Crystal record: Gd3Pd5Ga (Imma)

The starting structure is that of Ce3Pt5Si (Imma), with Ce replaced by Gd, Si replaced by Ga, and Pt replaced by Pd.

VASP relaxed the atoms and the lattice in PBE+U, with PBE PAW potentials (Ga_d, Pd, Gd), a 520 eV cutoff, Gaussian smearing of 0.1 eV, U = 6 eV on Gd f and 5×5×5 k-points along the computed cell's own vectors. The spins are collinear and spin–orbit coupling is left out, so no moment has an orbital part. An atom's moment is the part within a sphere round it, so the atoms' moments needn't add up to the cell's. In a test, a search of spin orders like the one below ended with antiparallel spins for three in four known antiferromagnets, and with parallel ones for seven in eight ferromagnets.

Computing times, on virtual CPUs of a shared server
Method | k-points | Work | Runs | Total CPU time
PBE+U (VASP) | 5×5×5 | 1 cell of 18 atoms, relaxed | 5 | 40 h
A total includes any relaxation, mostly from another method's geometry, and further runs for band edges, spin states, other properties or references, whose cells and meshes can differ.

The PBE+U formation energy is against the pure elements, each relaxed by the same method, and has no fitted corrections. In a test on known compounds, such values lay typically 0.05 eV per atom from measured enthalpies, and over 0.18 in one case of ten. It doesn't show whether the crystal is stable against other compounds.

The crystal is orthorhombic, Imma (No. 74), with a = 7.326 Å, b = 13.047 Å, c = 7.607 Å. These and the sites are of the conventional cell, and the computed one has 18 atoms.

Element | Site | Position | Spin moment in PBE+U (μB)
Ga | 4e | 0, 1/4, 0.0245 | 0.01
Pd | 16j | 0.2108, 0.6021, 0.0641 | −0.02
Pd | 4c | 1/4, 1/4, 1/4 | −0.01
Gd | 8h | 0, 0.0511, 0.2731 | 6.93
Gd | 4e | 0, 1/4, 0.6299 | 6.93

Net spin moment of the 18-atom cell: PBE+U gives 43.60 μB
Formation energy: PBE+U gives −0.851 eV/atom
Volume: PBE+U gives 20.20 Å³ per atom

In PBE+U the state given has parallel spins, and no gap or one of under 0.1 eV. Its spins started with sizes of 7 μB on Gd. The crystal was first relaxed from a start with parallel spins, and two other patterns of signs were then tried at that geometry. The first state is the one given. The nearest other had antiparallel spins that don't cancel, with a net moment of 29.14 μB for this cell, and lay 4 meV per atom of Gd above it. So small a difference leaves the true order open. The relaxation kept the symmetry of the atoms and their starting spins. Any distortions of under 0.02 Å were then averaged out.